Computed properties of PtNi2Si (I-4m2)

PtNi2Si was built from PtNi2Ga (I-4m2) by replacing Ga by Si.

Method
VASP relaxed the cell in r2SCAN, with PBE PAW potentials (Si, Ni, Pt), a 500 eV cutoff, Gaussian smearing of 0.1 eV. That geometry also served for RPA@r2SCAN (VASP). A copy was also relaxed with PBEsol (VASP).

Computing times, on virtual CPUs of a shared Intel Xeon server
Method | k-points | One run
r2SCAN (VASP) | 14×14×14 | 3.7 min on 4 CPUs
PBEsol (VASP) | 14×14×14 | 1.8 min on 1 CPU
MS-PBEl (VASP) | 14×14×14 | 3.2 min on 6 CPUs
RPA@r2SCAN (VASP) | n/a | 48 min on 16 CPUs
One run is the wall time to compute the 4-atom cell from scratch, at fixed geometry with those k-points, plus any analysis of its bands, orbitals and charges, which differs between methods. The RPA's time for a cell covers about twenty starts of its program, on the primitive cell and several k-meshes, which count as one run.

A machine-learned potential finds that this structure, once disturbed, distorts and gains at least 65 meV per atom. The properties listed below are for a state with no moment on Ni. The RPA's numerical error is about 5 meV per atom in a crystal with a clear gap and 15 in one without, or at times three times that, so it doesn't resolve smaller differences. Its formation energies count from magnetic elements whose own energies can be 0.1 to 0.2 eV per atom off. The Fermi velocity is from interpolated bands, which at times puts it 10 to 20% too low. The density of states is a broadened average over interpolated bands, and can be 20% or more from the value at the Fermi level itself.

Structure
The crystal is tetragonal (I-4m2). Its primitive cell in extended XYZ format, in Å:
4
Lattice="-1.8505 1.8505 3.4754 1.8505 -1.8505 3.4754 1.8505 1.8505 -3.4754" pbc="T T T"
Ni 0 0 0
Ni 1.85 0 1.738
Si 0 1.85 1.738
Pt 0 0 3.475

Stability
At 0 K, the machine-learned potential MACE-MPA-0 finds it unstable, with imaginary vibration in a supercell of 32 atoms (down to 74i cm⁻¹).

Properties
Method | Formation energy (eV/atom) | Volume per atom (Å³) | Density of states at E_F (states/eV per atom) | Mean Fermi velocity (10⁵ m/s)
r2SCAN | −0.409 | 11.90 | 0.62 | 3.9
PBEsol | −0.479 | 11.79 | 0.65 | 3.7
RPA@r2SCAN | −0.379 | n/a | n/a | n/a

It has no band gap in r2SCAN, and the states at the Fermi level are mainly Ni d.